Relaxed structures: BaWO4

In BaWO4, one Ba atom in 4 was replaced by Ca or Cs. All runs used one cell of 24 atoms, in which the atoms and the lattice relaxed.

Ca substituting for Ba in BaWO4 (I41/a), 1 in 4, relaxed in r2SCAN:
24
Lattice="-2.7746 -2.7788 -6.1557 2.7746 2.7788 -6.1557 5.571 -5.5793 0" pbc="T T T"
O 1.529 -0.765 -10.273
O 4.088 -4.773 -10.143
W 2.791 -5.574 -9.205
Ba 0.005 -2.784 -9.22
O 3.563 -1.313 -8.326
O 1.998 1.303 -8.326
O 3.571 -6.807 -8.189
O 2.01 -4.34 -8.189
O 4.9 -4.222 -7.23
O 0.711 -1.25 -7.094
W 5.522 -5.516 -6.159
Ba 2.807 -2.808 -6.156
Ba 8.324 -2.782 -6.156
W 5.609 -0.074 -6.159
O 4.198 -6.174 -5.15
O 1.384 -4.974 -5.15
O 4.34 -0.8 -5.141
O 1.221 0.789 -5.141
O 1.256 -2.024 -4.118
O 4.268 -3.597 -3.987
Ca 2.791 -5.574 -3.1
W 0.005 -2.784 -3.109
O 3.456 -4.147 -1.074
O 2.075 -1.54 -0.939

Ca substituting for Ba in BaWO4 (I41/a), 1 in 4, relaxed in PBEsol:
24
Lattice="-2.7578 -2.7617 -6.0954 2.7578 2.7617 -6.0954 5.5368 -5.5446 0" pbc="T T T"
O 1.516 -0.775 -10.179
O 4.068 -4.727 -10.058
W 2.774 -5.539 -9.119
Ba 0.005 -2.767 -9.13
O 3.556 -1.311 -8.229
O 1.97 1.3 -8.229
O 3.566 -6.768 -8.1
O 1.982 -4.31 -8.1
O 4.855 -4.189 -7.171
O 0.728 -1.245 -7.038
W 5.49 -5.482 -6.101
Ba 2.79 -2.793 -6.095
Ba 8.273 -2.762 -6.095
W 5.573 -0.073 -6.101
O 4.169 -6.154 -5.092
O 1.379 -4.925 -5.092
O 4.309 -0.811 -5.079
O 1.218 0.801 -5.079
O 1.253 -1.997 -4.084
O 4.238 -3.59 -3.963
Ca 2.774 -5.539 -3.065
W 0.005 -2.767 -3.072
O 3.45 -4.128 -1.075
O 2.04 -1.527 -0.943

Ca substituting for Ba in BaWO4 (I41/a), 1 in 4, relaxed in HSE06:
24
Lattice="-2.782 -2.7859 -6.1879 2.782 2.7859 -6.1879 5.5838 -5.5915 0" pbc="T T T"
O 1.526 -0.746 -10.312
O 4.094 -4.808 -10.192
W 2.797 -5.587 -9.251
Ba 0.005 -2.791 -9.271
O 3.548 -1.311 -8.373
O 2.026 1.301 -8.373
O 3.557 -6.832 -8.247
O 2.037 -4.341 -8.247
O 4.921 -4.24 -7.251
O 0.69 -1.259 -7.122
W 5.539 -5.532 -6.19
Ba 2.811 -2.814 -6.188
W 5.619 -0.07 -6.19
O 4.218 -6.176 -5.183
O 1.376 -4.997 -5.183
O 4.339 -0.781 -5.189
O 1.235 0.771 -5.189
O 1.265 -2.049 -4.125
O 4.282 -3.579 -4.004
Ca 2.797 -5.587 -3.117
W 0.005 -2.791 -3.126
O 3.455 -4.148 -1.063
O 2.102 -1.537 -0.934
Ba 5.565 -5.573 0

Cs substituting for Ba in BaWO4 (I41/a), 1 in 4, spin-polarized, relaxed in HSE06:
24
Lattice="-2.8174 -2.9135 -6.4656 2.8174 2.9135 -6.4656 5.6675 -5.8598 0" pbc="T T T"
O 4.124 -5.245 -10.735
O 1.499 -0.625 -10.606
W 2.842 -5.852 -9.687
W 2.826 -0.008 -9.618
O 3.509 -7.199 -8.715
O 2.175 -4.504 -8.715
O 3.412 -1.323 -8.554
O 2.239 1.307 -8.554
O 0.865 -1.314 -7.62
O 4.979 -4.622 -7.359
W 0.124 -0.078 -6.523
Ba 2.777 -8.656 -6.436
Ba 2.907 -3.047 -6.436
O 4.578 -6.772 -5.562
O 1.106 -4.931 -5.562
O 4.248 -0.629 -5.5
O 1.403 0.613 -5.5
O 4.378 -3.544 -4.27
O 1.335 -2.305 -4.14
Cs 2.842 -5.852 -3.261
Ba 2.826 -0.008 -3.251
O 1.969 -1.616 -1.154
O 3.523 -4.168 -0.893
W 2.709 -2.852 -0.057
